Relaxed structures: ZrO2

The outermost plane of O on both faces of a (100) film of ZrO2 was replaced by S or Se. The film has 12 atoms in its cell. They relaxed, at the in-plane lattice that an earlier step gave it.

A (100) film of ZrO2, about 7 Å thick, relaxed in PBEsol (VASP):
12
Lattice="3.585 0 0 0 5.1777 0 0 0 18.3803" pbc="T T F"
O 1.792 1.667 6.351
O 1.792 4.425 6.407
Zr 0 0.521 6.764
Zr 1.792 3.061 7.871
O 0 1.938 8.168
O 0 4.423 8.33
O 1.792 3.343 10.05
O 1.792 0.651 10.212
Zr 0 4.706 10.509
Zr 1.792 2.068 11.616
O 0 0.922 12.029
O 0 3.341 11.973

A (100) film of ZrO2, about 7 Å thick, with S for the outermost O, relaxed in PBEsol (VASP):
12
Lattice="3.585 0 0 0 5.1777 0 0 0 18.6723" pbc="T T F"
S 1.792 1.805 5.65
S 1.792 4.184 5.791
Zr 0 0.464 6.848
Zr 1.792 3.001 8.108
O 0 1.913 8.302
O 0 4.36 8.477
O 1.792 3.407 10.195
O 1.792 0.675 10.37
Zr 0 4.766 10.565
Zr 1.792 2.124 11.824
S 0 3.582 12.881
S 0 0.784 13.022

A (100) film of ZrO2, about 7 Å thick, with Se for the outermost O, relaxed in PBEsol (VASP):
12
Lattice="3.585 0 0 0 5.1777 0 0 0 18.6723" pbc="T T F"
Se 1.792 1.858 5.418
Se 1.792 4.346 5.502
Zr 0 0.57 6.923
Zr 1.792 3.135 8.047
O 0 2.09 8.226
O 0 4.466 8.508
O 1.792 3.301 10.164
O 1.792 0.499 10.447
Zr 0 4.632 10.625
Zr 1.792 2.019 11.75
Se 0 3.42 13.171
Se 0 0.731 13.254
